Relaxed structures: NbWCr2N2

In NbWCr2N2, every W atom was replaced by Ti, Mo or Ta. Each began in the structure of NbWCr2N2, and the atoms and the lattice relaxed within its symmetry.

NbTiCr2N2 (P4mm), relaxed in PBE (VASP):
{"group": "P4mm", "cell": {"a": 2.991, "c": 7.267}, "sites": [["Cr", "1a", 0, 0, 0.4192], ["Cr", "1b", 0.5, 0.5, 0.585], ["N", "1a", 0, 0, 0.1389], ["N", "1b", 0.5, 0.5, 0.8587], ["Nb", "1b", 0.5, 0.5, 0.1682], ["Ti", "1a", 0, 0, 0.8301]]}

NbTaCr2N2 (P4mm), held on the lattice of NbWCr2N2, relaxed in PBE (VASP):
{"group": "P4mm", "cell": {"a": 2.999, "c": 7.332}, "sites": [["Cr", "1a", 0, 0, 0.414], ["Cr", "1b", 0.5, 0.5, 0.5849], ["N", "1a", 0, 0, 0.1364], ["N", "1b", 0.5, 0.5, 0.8641], ["Nb", "1b", 0.5, 0.5, 0.1778], ["Ta", "1a", 0, 0, 0.8229]]}
